Relaxed structures: Ru3IrCo3

The amount of Fe in Ru3IrCo3 was varied, by putting it in place of one Co atom (site 6 of 6) in cells of 42 and 14 atoms. In each cell the atoms and the lattice relaxed.

Ru3IrCo3 (P3m1), spin-polarized, relaxed in r2SCAN:
{"group": "P3m1", "cell": {"a": 2.657, "c": 28.93}, "sites": [["Co", "1b", "1/3", "2/3", 0.4017], ["Co", "1b", "1/3", "2/3", 0.5339], ["Co", "1c", "2/3", "1/3", 0.0376], ["Co", "1c", "2/3", "1/3", 0.1785], ["Co", "1c", "2/3", "1/3", 0.467], ["Co", "1c", "2/3", "1/3", 0.599], ["Ir", "1b", "1/3", "2/3", 0.2505], ["Ir", "1c", "2/3", "1/3", 0.3293], ["Ru", "1b", "1/3", "2/3", 0.1083], ["Ru", "1b", "1/3", "2/3", 0.6711], ["Ru", "1b", "1/3", "2/3", 0.8187], ["Ru", "1b", "1/3", "2/3", 0.9667], ["Ru", "1c", "2/3", "1/3", 0.7441], ["Ru", "1c", "2/3", "1/3", 0.8935]]}

Fe substituting for Co (site 6 of 6) in Ru3IrCo3 (P3m1), 5.56% Fe, spin-polarized, relaxed in r2SCAN:
{"group": "P31m", "cell": {"a": 4.607, "c": 28.936}, "sites": [["Co", "1a", 0, 0, 0.0377], ["Co", "1a", 0, 0, 0.1786], ["Co", "1a", 0, 0, 0.4689], ["Co", "2b", "1/3", "2/3", 0.0379], ["Co", "2b", "1/3", "2/3", 0.1786], ["Co", "2b", "1/3", "2/3", 0.4656], ["Co", "2b", "1/3", "2/3", 0.6], ["Co", "3c", 0, 0.6552, 0.5329], ["Co", "3c", 0, 0.6681, 0.4013], ["Fe", "1a", 0, 0, 0.5965], ["Ir", "1a", 0, 0, 0.3289], ["Ir", "2b", "1/3", "2/3", 0.3291], ["Ir", "3c", 0, 0.6666, 0.2505], ["Ru", "1a", 0, 0, 0.7441], ["Ru", "1a", 0, 0, 0.8936], ["Ru", "2b", "1/3", "2/3", 0.7447], ["Ru", "2b", "1/3", "2/3", 0.8939], ["Ru", "3c", 0, 0.6663, 0.6714], ["Ru", "3c", 0, 0.6666, 0.9669], ["Ru", "3c", 0, 0.6666, 0.819], ["Ru", "3c", 0, 0.6667, 0.1085]]}

Fe substituting for Co (site 6 of 6) in Ru3IrCo3 (P3m1), 5.56% Fe, spin-polarized, relaxed in PBEsol:
{"group": "P31m", "cell": {"a": 4.576, "c": 28.637}, "sites": [["Co", "1a", 0, 0, 0.0391], ["Co", "1a", 0, 0, 0.1784], ["Co", "1a", 0, 0, 0.4667], ["Co", "2b", "1/3", "2/3", 0.0391], ["Co", "2b", "1/3", "2/3", 0.1784], ["Co", "2b", "1/3", "2/3", 0.4661], ["Co", "2b", "1/3", "2/3", 0.5994], ["Co", "3c", 0, 0.3331, 0.4004], ["Co", "3c", 0, 0.3351, 0.533], ["Fe", "1a", 0, 0, 0.5989], ["Ir", "1a", 0, 0, 0.3285], ["Ir", "2b", "1/3", "2/3", 0.3285], ["Ir", "3c", 0, 0.3333, 0.2498], ["Ru", "1a", 0, 0, 0.7439], ["Ru", "1a", 0, 0, 0.8944], ["Ru", "2b", "1/3", "2/3", 0.7443], ["Ru", "2b", "1/3", "2/3", 0.8945], ["Ru", "3c", 0, 0.3333, 0.1088], ["Ru", "3c", 0, 0.3334, 0.9685], ["Ru", "3c", 0, 0.3335, 0.8193], ["Ru", "3c", 0, 0.3336, 0.6701]]}

Fe substituting for Co (site 6 of 6) in Ru3IrCo3 (P3m1), 16.7% Fe, spin-polarized, relaxed in r2SCAN:
14
Lattice="2.6673 0 0 -1.3336 2.3099 0 0 0 28.9263" pbc="T T T"
Co 1.334 0.77 1.096
Ru 0 1.54 3.134
Co 1.334 0.77 5.157
Ir 0 1.54 7.238
Ir 1.334 0.77 9.508
Co 0 1.54 11.605
Co 1.334 0.77 13.472
Co 0 1.54 15.449
Fe 1.334 0.77 17.296
Ru 0 1.54 19.442
Ru 1.334 0.77 21.549
Ru 0 1.54 23.702
Ru 1.334 0.77 25.862
Ru 0 1.54 27.973

Fe substituting for Co (site 6 of 6) in Ru3IrCo3 (P3m1), 16.7% Fe, spin-polarized, relaxed in PBEsol:
14
Lattice="2.6418 0 0 -1.3209 2.2879 0 0 0 28.6324" pbc="T T T"
Co 1.321 0.763 1.12
Ru 0 1.525 3.114
Co 1.321 0.763 5.103
Ir 0 1.525 7.152
Ir 1.321 0.763 9.408
Co 0 1.525 11.47
Co 1.321 0.763 13.354
Co 0 1.525 15.266
Fe 1.321 0.763 17.164
Ru 0 1.525 19.171
Ru 1.321 0.763 21.31
Ru 0 1.525 23.461
Ru 1.321 0.763 25.605
Ru 0 1.525 27.729

Fe substituting for Co (site 6 of 6) in Ru3IrCo3 (P3m1), 16.7% Fe, spin-polarized, relaxed in HSE06:
14
Lattice="2.6875 0 0 -1.3438 2.3275 0 0 0 29.3666" pbc="T T T"
Co 1.344 0.776 1.054
Ru 0 1.552 3.129
Co 1.344 0.776 5.214
Ir 0 1.552 7.411
Ir 1.344 0.776 9.599
Co 0 1.552 11.761
Co 1.344 0.776 13.694
Co 0 1.552 15.8
Fe 1.344 0.776 17.711
Ru 0 1.552 19.84
Ru 1.344 0.776 21.916
Ru 0 1.552 24.057
Ru 1.344 0.776 26.167
Ru 0 1.552 28.213
